Relaxed structures: RuGe

The crystal structure of RuGe was changed from P213 to wurtzite or zinc blende. The composition was held, and the atoms and the lattice relaxed within each structure's symmetry.

RuGe (P63/mmc), unstable to distortion according to a learned potential, relaxed in PBEsol (GPAW):
{"group": "P6_3/mmc", "cell": {"a": 4.156, "c": 4.85}, "sites": [["Ge", "2c", "1/3", "2/3", 0.25], ["Ru", "2d", "1/3", "2/3", 0.75]]}

RuGe (F-43m), unstable to distortion according to a learned potential, relaxed in PBEsol (GPAW):
{"group": "F-43m", "cell": {"a": 5.417}, "sites": [["Ge", "4d", 0.25, 0.25, 0.75], ["Ru", "4a", 0, 0, 0]]}
